Tetragonal InZr6Al from first principles

This crystal was built from MgZr6Al (P4/mmm) by replacing Mg by In.

How was it computed?
We optimised the atoms and lattice with plane-wave PBEsol, keeping the symmetry. For comparison we relaxed it with the hybrid HSE06 and the machine-learned potential PET-OMat-S.

Computing times, on virtual CPUs of a shared AMD EPYC server
Method | k-points | One run
PBEsol | 8×8×4 | 26 s on 1 CPU
r2SCAN | 8×8×4 | 43 s on 1 CPU
HSE06 | 7×7×3 | 81 s on 4 CPUs
PET-OMat-S | n/a | under 1 s on 1 CPU
One run is the wall time to compute the 8-atom cell from scratch, at fixed geometry with those k-points, plus any analysis of its bands, orbitals and charges, which differs between methods.

The resistivity is only the part that phonons cause in a perfect, ordered crystal, by the Boltzmann equation with harmonic phonons and no thermal expansion. In tests, half of 74 compounds measured 1.1 to 2 times r2SCAN's value, or 1.2 to 2.1 times PBEsol's, in part from their defects. A quarter measured more, carbides often several times as much, and a few about a third less than was computed. The mean over directions is the inverse of the mean conductivity, and is near a polycrystal's value. HSE06 tends to make a metal's bands too wide and its moments too large, so a GGA is often nearer to measurement.

Where are the atoms?
The crystal is tetragonal (P4/mmm). Its primitive cell in fractional coordinates:
a, b, c = 4.369, 4.369, 8.743 Å; α, β, γ = 90°, 90°, 90°
In 0 0 0
Al 0 0 0.5
Zr 0.5 0.5 0
Zr 0.5 0.5 0.5
Zr 0 0.5 0.2561
Zr 0 0.5 0.7439
Zr 0.5 0 0.2561
Zr 0.5 0 0.7439

What does the calculation predict?
Formation energy (eV/atom): PBEsol gives −0.312, HSE06 gives −0.281, PET-OMat-S gives −0.276
Volume per atom (Å³): PBEsol gives 20.86, HSE06 gives 21.52, PET-OMat-S gives 21.68
Resistivity from phonons at 300 K (mean over directions), in μΩ cm: PBEsol gives 36.3
Bulk modulus (GPa): PBEsol gives 106, HSE06 gives 102, PET-OMat-S gives 93

It has no band gap in PBEsol, and the states at the Fermi level are mainly Zr d. It has none in HSE06 either.

What is known of its stability?
At 0 K, PBEsol finds no imaginary vibration in a supercell of 144 atoms.